Relaxed structures: Sc4Ag2InAl

Films of Sc4Ag2InAl with (10-10) faces were cut to different thicknesses. Each has the bulk's composition, and bare surfaces. Indices refer to the conventional cell of the ordered crystal (R-3m). On the cubic axes of the simpler crystal in which Al and In aren't told apart, (10-10) is of the type {211}. The in-plane lattice was held at the bulk's, and all atoms relaxed.

The (10-10) surface of Sc4Ag2InAl (R-3m), 4.2 Å film, relaxed in r2SCAN:
24
Lattice="23.976 0 0 0 4.882 0 0 0 15.7922" pbc="T T F"
In 15.993 2.441 6.328
Al 4.151 2.441 6.549
Sc 6.976 2.441 6.451
Sc 12.86 2.441 6.539
Sc 19.093 2.441 6.566
Ag 9.954 2.441 6.833
Ag 22.084 2.441 6.796
Sc 1.297 2.441 6.853
Ag 14.267 0 7.204
Sc 4.815 0 7.76
Sc 17.067 0 7.816
In 7.992 0 7.896
Al 19.98 0 7.896
Sc 11.169 0 8.032
Sc 22.893 0 7.976
Ag 1.717 0 8.588
Sc 14.687 2.441 8.939
Ag 6.03 2.441 8.959
Ag 17.876 2.441 8.997
Al 11.833 2.441 9.243
Sc 20.867 2.441 9.226
Sc 3.124 2.441 9.253
Sc 9.008 2.441 9.341
In 23.967 2.441 9.464

The (10-10) surface of Sc4Ag2InAl (R-3m), 4.2 Å film, relaxed in PBEsol:
24
Lattice="23.7489 0 0 0 4.836 0 0 0 15.7922" pbc="T T F"
In 15.837 2.418 6.316
Sc 6.937 2.418 6.443
Sc 12.728 2.418 6.549
Al 4.099 2.418 6.572
Sc 18.927 2.418 6.55
Ag 21.862 2.418 6.848
Sc 1.258 2.418 6.88
Ag 9.856 2.418 6.869
Ag 14.13 0 7.23
Sc 4.795 0 7.79
Sc 16.904 0 7.784
In 7.916 0 7.896
Al 19.791 0 7.896
Sc 11.038 0 8.002
Sc 22.678 0 8.009
Ag 1.703 0 8.562
Ag 5.977 2.418 8.924
Sc 14.574 2.418 8.913
Ag 17.72 2.418 8.944
Sc 3.104 2.418 9.243
Al 11.734 2.418 9.22
Sc 20.654 2.418 9.242
Sc 8.895 2.418 9.349
In 23.745 2.418 9.476

The (10-10) surface of Sc4Ag2InAl (R-3m), 5.6 Å film, relaxed in r2SCAN:
32
Lattice="23.976 0 0 0 4.882 0 0 0 17.1883" pbc="T T F"
Sc 6.827 2.441 6.712
Sc 13.006 2.441 6.721
In 15.994 2.441 6.686
Al 3.909 2.441 6.816
Ag 10.021 2.441 6.792
Sc 19.018 2.441 6.771
Sc 1.004 2.441 6.898
Ag 21.973 2.441 6.975
In 8.248 0 7.315
Ag 14.343 0 7.581
Ag 2.331 0 7.697
Sc 5.141 0 7.698
Al 20.212 0 7.668
Sc 11.217 0 7.785
Sc 17.282 0 7.815
Sc 23.115 0 7.935
Sc 8.853 2.441 9.254
Sc 14.686 2.441 9.373
Sc 20.751 2.441 9.403
Sc 2.851 2.441 9.49
Ag 5.661 2.441 9.492
Al 11.756 2.441 9.521
Ag 17.625 2.441 9.607
In 23.72 2.441 9.873
Ag 9.995 0 10.213
Sc 6.988 0 10.291
Al 4.083 0 10.373
Sc 12.95 0 10.418
Ag 21.947 0 10.397
Sc 1.165 0 10.476
In 15.974 0 10.502
Sc 18.962 0 10.467

The (10-10) surface of Sc4Ag2InAl (R-3m), 5.6 Å film, relaxed in PBEsol:
32
Lattice="23.7489 0 0 0 4.836 0 0 0 17.1883" pbc="T T F"
Sc 6.806 2.418 6.652
Sc 12.912 2.418 6.683
Ag 9.947 2.418 6.828
In 15.885 2.418 6.753
Sc 18.898 2.418 6.79
Sc 1.011 2.418 6.899
Al 3.89 2.418 6.925
Ag 21.786 2.418 7.089
In 8.222 0 7.314
Ag 14.261 0 7.557
Ag 2.362 0 7.72
Sc 5.2 0 7.678
Sc 11.175 0 7.724
Sc 17.195 0 7.842
Al 20.084 0 7.753
Sc 22.976 0 7.955
Sc 8.689 2.418 9.234
Sc 14.47 2.418 9.346
Al 11.581 2.418 9.436
Sc 2.716 2.418 9.51
Ag 5.555 2.418 9.469
Sc 20.491 2.418 9.464
Ag 17.404 2.418 9.632
In 23.444 2.418 9.874
Ag 9.879 0 10.099
Al 4.026 0 10.264
Sc 6.905 0 10.29
Sc 12.767 0 10.399
In 15.781 0 10.436
Ag 21.718 0 10.36
Sc 1.111 0 10.537
Sc 18.753 0 10.506

The (10-10) surface of Sc4Ag2InAl (R-3m), 7.0 Å film, relaxed in r2SCAN:
40
Lattice="23.976 0 0 0 4.882 0 0 0 18.5845" pbc="T T F"
In 16.041 2.441 6.455
Sc 1.032 2.441 6.554
Al 4.001 2.441 6.551
Sc 6.889 2.441 6.575
Sc 13.019 2.441 6.64
Sc 19.046 2.441 6.558
Ag 21.954 2.441 6.824
Ag 10.02 2.441 6.869
Ag 2.312 0 7.282
In 8.187 0 7.539
Ag 14.289 0 7.467
Sc 5.07 0 7.805
Al 20.076 0 7.774
Sc 17.146 0 7.902
Sc 23.037 0 7.895
Sc 11.132 0 8.002
Sc 3.012 2.441 9.218
Sc 14.993 2.441 9.222
In 0 2.441 9.292
Ag 5.864 2.441 9.314
Al 11.988 2.441 9.292
Ag 18.112 2.441 9.27
Sc 8.983 2.441 9.362
Sc 20.964 2.441 9.367
Sc 12.844 0 10.583
Sc 0.939 0 10.689
Sc 6.83 0 10.683
Al 3.9 0 10.81
Sc 18.906 0 10.78
In 15.789 0 11.046
Ag 9.687 0 11.118
Ag 21.664 0 11.302
Ag 13.956 2.441 11.716
Ag 2.022 2.441 11.76
Sc 10.957 2.441 11.944
Sc 4.93 2.441 12.026
Sc 17.087 2.441 12.009
Al 19.975 2.441 12.034
Sc 22.944 2.441 12.03
In 7.935 2.441 12.129

The (10-10) surface of Sc4Ag2InAl (R-3m), 7.0 Å film, relaxed in PBEsol:
40
Lattice="23.7489 0 0 0 4.836 0 0 0 18.5845" pbc="T T F"
In 15.884 2.418 6.47
Sc 1.016 2.418 6.582
Al 3.958 2.418 6.577
Sc 6.843 2.418 6.617
Sc 18.871 2.418 6.575
Sc 12.882 2.418 6.653
Ag 9.923 2.418 6.904
Ag 21.747 2.418 6.855
Ag 2.298 0 7.368
Ag 14.155 0 7.507
In 8.128 0 7.562
Sc 5.046 0 7.828
Al 19.899 0 7.782
Sc 16.993 0 7.907
Sc 22.822 0 7.92
Sc 11.038 0 8.014
Sc 2.984 2.418 9.216
Sc 14.841 2.418 9.205
In 0 2.418 9.292
Ag 5.82 2.418 9.325
Al 11.874 2.418 9.292
Ag 17.929 2.418 9.259
Sc 8.908 2.418 9.38
Sc 20.765 2.418 9.369
Sc 12.711 0 10.571
Sc 0.927 0 10.665
Sc 6.756 0 10.678
Al 3.85 0 10.803
Sc 18.703 0 10.757
In 15.621 0 11.022
Ag 9.594 0 11.078
Ag 21.451 0 11.216
Ag 2.002 2.418 11.73
Ag 13.826 2.418 11.68
Sc 10.866 2.418 11.931
Sc 4.877 2.418 12.009
Sc 16.906 2.418 11.968
Al 19.791 2.418 12.008
Sc 22.733 2.418 12.002
In 7.865 2.418 12.114
